Relaxed structures: CaCu2Ga3

In CaCu2Ga3, one Cu atom in 12 was replaced by Pd, Pt or Au. All runs used one cell of 36 atoms, in which the atoms and the lattice relaxed.

CaCu2Ga3 (P6/mmm), relaxed in PBEsol:
{"group": "P6/mmm", "cell": {"a": 5.291, "c": 4.032}, "sites": [["Ca", "1a", 0, 0, 0], ["Cu", "2c", "1/3", "2/3", 0], ["Ga", "3g", 0, 0.5, 0.5]]}

CaCu2Ga3 (P6/mmm), relaxed in HSE06:
{"group": "P6/mmm", "cell": {"a": 5.357, "c": 4.108}, "sites": [["Ca", "1a", 0, 0, 0], ["Cu", "2c", "1/3", "2/3", 0], ["Ga", "3g", 0, 0.5, 0.5]]}

Pd substituting for Cu in CaCu2Ga3 (P6/mmm), 1 in 12, relaxed in r2SCAN:
{"group": "R32", "cell": {"a": 9.224, "c": 24.391}, "sites": [["Ca", "9d", 0, 0.6673, 0], ["Ca", "9e", 0, 0.6655, 0.5], ["Cu", "3a", 0, 0, 0], ["Cu", "6c", 0, 0, 0.1665], ["Cu", "6c", 0, 0, 0.333], ["Cu", "9d", 0, 0.333, 0], ["Cu", "9e", 0, 0.3343, 0.5], ["Ga", "18f", 0, 0.1684, 0.4154], ["Ga", "18f", 0.0017, 0.1674, 0.0833], ["Ga", "18f", 0.0021, 0.1675, 0.2498], ["Pd", "3b", 0, 0, 0.5]]}

Pd substituting for Cu in CaCu2Ga3 (P6/mmm), 1 in 12, relaxed in PBEsol:
{"group": "R32", "cell": {"a": 9.181, "c": 24.267}, "sites": [["Ca", "9d", 0, 0.6652, 0], ["Ca", "9e", 0, 0.6673, 0.5], ["Cu", "3b", 0, 0, 0.5], ["Cu", "6c", 0, 0, 0.1671], ["Cu", "6c", 0, 0, 0.3335], ["Cu", "9d", 0, 0.3335, 0], ["Cu", "9e", 0, 0.3331, 0.5], ["Ga", "18f", 0.0001, 0.1683, 0.9154], ["Ga", "18f", 0.0017, 0.1674, 0.5833], ["Ga", "18f", 0.002, 0.1675, 0.7498], ["Pd", "3a", 0, 0, 0]]}

Pd substituting for Cu in CaCu2Ga3 (P6/mmm), 1 in 12, relaxed in HSE06:
{"group": "R32", "cell": {"a": 9.293, "c": 24.694}, "sites": [["Ca", "9d", 0, 0.6674, 0], ["Ca", "9e", 0, 0.6659, 0.5], ["Cu", "3a", 0, 0, 0], ["Cu", "6c", 0, 0, 0.1665], ["Cu", "6c", 0, 0, 0.3332], ["Cu", "9d", 0, 0.3338, 0], ["Cu", "9e", 0, 0.3347, 0.5], ["Ga", "18f", 0.0004, 0.1683, 0.4159], ["Ga", "18f", 0.0023, 0.1675, 0.2499], ["Ga", "18f", 0.0025, 0.1678, 0.0832], ["Pd", "3b", 0, 0, 0.5]]}

Pt substituting for Cu in CaCu2Ga3 (P6/mmm), 1 in 12, relaxed in r2SCAN:
{"group": "R32", "cell": {"a": 9.227, "c": 24.394}, "sites": [["Ca", "9d", 0, 0.6675, 0], ["Ca", "9e", 0, 0.6668, 0.5], ["Cu", "3a", 0, 0, 0], ["Cu", "6c", 0, 0, 0.1665], ["Cu", "6c", 0, 0, 0.3334], ["Cu", "9d", 0, 0.3328, 0], ["Cu", "9e", 0, 0.3383, 0.5], ["Ga", "18f", 0.0002, 0.1691, 0.4155], ["Ga", "18f", 0.002, 0.1674, 0.0832], ["Ga", "18f", 0.0024, 0.1674, 0.25], ["Pt", "3b", 0, 0, 0.5]]}

Pt substituting for Cu in CaCu2Ga3 (P6/mmm), 1 in 12, relaxed in PBEsol:
{"group": "R32", "cell": {"a": 9.184, "c": 24.273}, "sites": [["Ca", "9d", 0, 0.6675, 0], ["Ca", "9e", 0, 0.6664, 0.5], ["Cu", "3a", 0, 0, 0], ["Cu", "6c", 0, 0, 0.1665], ["Cu", "6c", 0, 0, 0.3333], ["Cu", "9d", 0, 0.3327, 0], ["Cu", "9e", 0, 0.3369, 0.5], ["Ga", "18f", 0.0002, 0.1691, 0.4154], ["Ga", "18f", 0.0019, 0.1673, 0.0833], ["Ga", "18f", 0.0024, 0.1674, 0.25], ["Pt", "3b", 0, 0, 0.5]]}

Pt substituting for Cu in CaCu2Ga3 (P6/mmm), 1 in 12, relaxed in HSE06:
{"group": "R32", "cell": {"a": 9.296, "c": 24.684}, "sites": [["Ca", "9d", 0, 0.6672, 0], ["Ca", "9e", 0, 0.6677, 0.5], ["Cu", "3b", 0, 0, 0.5], ["Cu", "6c", 0, 0, 0.1663], ["Cu", "6c", 0, 0, 0.3334], ["Cu", "9d", 0, 0.3386, 0], ["Cu", "9e", 0, 0.3339, 0.5], ["Ga", "18f", 0.0005, 0.169, 0.9162], ["Ga", "18f", 0.0027, 0.1674, 0.7501], ["Ga", "18f", 0.003, 0.1679, 0.5832], ["Pt", "3a", 0, 0, 0]]}

Au substituting for Cu in CaCu2Ga3 (P6/mmm), 1 in 12, relaxed in r2SCAN:
{"group": "R32", "cell": {"a": 9.236, "c": 24.496}, "sites": [["Au", "3b", 0, 0, 0.5], ["Ca", "9d", 0, 0.6666, 0], ["Ca", "9e", 0, 0.6645, 0.5], ["Cu", "3a", 0, 0, 0], ["Cu", "6c", 0, 0, 0.1666], ["Cu", "6c", 0, 0, 0.3326], ["Cu", "9d", 0, 0.3282, 0], ["Cu", "9e", 0, 0.3356, 0.5], ["Ga", "18f", 0.0002, 0.1701, 0.4135], ["Ga", "18f", 0.0009, 0.1669, 0.2498], ["Ga", "18f", 0.0017, 0.1669, 0.0836]]}

Au substituting for Cu in CaCu2Ga3 (P6/mmm), 1 in 12, relaxed in PBEsol:
{"group": "R32", "cell": {"a": 9.193, "c": 24.374}, "sites": [["Au", "3b", 0, 0, 0.5], ["Ca", "9d", 0, 0.6666, 0], ["Ca", "9e", 0, 0.664, 0.5], ["Cu", "3a", 0, 0, 0], ["Cu", "6c", 0, 0, 0.1666], ["Cu", "6c", 0, 0, 0.3325], ["Cu", "9d", 0, 0.3281, 0], ["Cu", "9e", 0, 0.3342, 0.5], ["Ga", "18f", 0.0001, 0.17, 0.4134], ["Ga", "18f", 0.0009, 0.167, 0.2497], ["Ga", "18f", 0.0015, 0.1668, 0.0837]]}

Au substituting for Cu in CaCu2Ga3 (P6/mmm), 1 in 12, relaxed in HSE06:
{"group": "R32", "cell": {"a": 9.304, "c": 24.809}, "sites": [["Au", "3a", 0, 0, 0], ["Ca", "9d", 0, 0.6645, 0], ["Ca", "9e", 0, 0.6669, 0.5], ["Cu", "3b", 0, 0, 0.5], ["Cu", "6c", 0, 0, 0.1671], ["Cu", "6c", 0, 0, 0.3334], ["Cu", "9d", 0, 0.3354, 0], ["Cu", "9e", 0, 0.3295, 0.5], ["Ga", "18f", 0.0004, 0.17, 0.0861], ["Ga", "18f", 0.0014, 0.1668, 0.5835], ["Ga", "18f", 0.002, 0.1673, 0.7498]]}
